Relaxed structures: OsSbSe

Biaxial strain was applied to OsSbSe in the (001) plane. Positive strain is tensile. Indices refer to the conventional cell of the ordered crystal (P21/c). The atoms and the rest of the lattice relaxed, so that the only stress is the imposed one.

OsSbSe (P21/c), relaxed in PBEsol (GPAW):
{"group": "P2_1/c", "cell": {"a": 6.369, "b": 6.294, "c": 6.41, "beta": 113.03}, "sites": [["Os", "4e", 0.2876, 0.5062, 0.8008], ["Sb", "4e", 0.1443, 0.1363, 0.8795], ["Se", "4e", 0.3492, 0.6339, 0.1835]]}

OsSbSe (P21/c), relaxed in LDA (VASP):
{"group": "P2_1/c", "cell": {"a": 6.36, "b": 6.286, "c": 6.402, "beta": 113.03}, "sites": [["Os", "4e", 0.2875, 0.5063, 0.8006], ["Sb", "4e", 0.1446, 0.1363, 0.8793], ["Se", "4e", 0.349, 0.6341, 0.1834]]}

OsSbSe (P21/c), +0.8% biaxial strain in the (001) plane, relaxed in PBEsol (GPAW):
{"group": "P2_1/c", "cell": {"a": 6.42, "b": 6.345, "c": 6.397, "beta": 113.31}, "sites": [["Os", "4e", 0.2881, 0.5061, 0.8002], ["Sb", "4e", 0.143, 0.1368, 0.8777], ["Se", "4e", 0.3504, 0.6343, 0.1842]]}

OsSbSe (P21/c), +1.6% biaxial strain in the (001) plane, relaxed in PBEsol (GPAW):
{"group": "P2_1/c", "cell": {"a": 6.471, "b": 6.395, "c": 6.384, "beta": 113.59}, "sites": [["Os", "4e", 0.2885, 0.5059, 0.7997], ["Sb", "4e", 0.1418, 0.1373, 0.876], ["Se", "4e", 0.3516, 0.6346, 0.1848]]}

OsSbSe (P21/c), +2.4% biaxial strain in the (001) plane, relaxed in PBEsol (GPAW):
{"group": "P2_1/c", "cell": {"a": 6.522, "b": 6.446, "c": 6.373, "beta": 113.87}, "sites": [["Os", "4e", 0.2889, 0.5059, 0.7992], ["Sb", "4e", 0.1405, 0.1376, 0.8744], ["Se", "4e", 0.3527, 0.6349, 0.1854]]}

OsSbSe (P21/c), +2.4% biaxial strain in the (001) plane, relaxed in LDA (VASP):
{"group": "P2_1/c", "cell": {"a": 6.512, "b": 6.437, "c": 6.361, "beta": 113.86}, "sites": [["Os", "4e", 0.2888, 0.5058, 0.7991], ["Sb", "4e", 0.1408, 0.1374, 0.874], ["Se", "4e", 0.3527, 0.6351, 0.1855]]}

OsSbSe (P21/c), +2.4% biaxial strain in the (001) plane, other dimensions held, relaxed in PBEsol (GPAW):
{"group": "P2_1/c", "cell": {"a": 6.522, "b": 6.446, "c": 6.434, "beta": 113.52}, "sites": [["Os", "4e", 0.2885, 0.5056, 0.7995], ["Sb", "4e", 0.1415, 0.1373, 0.8767], ["Se", "4e", 0.3524, 0.6346, 0.1837]]}
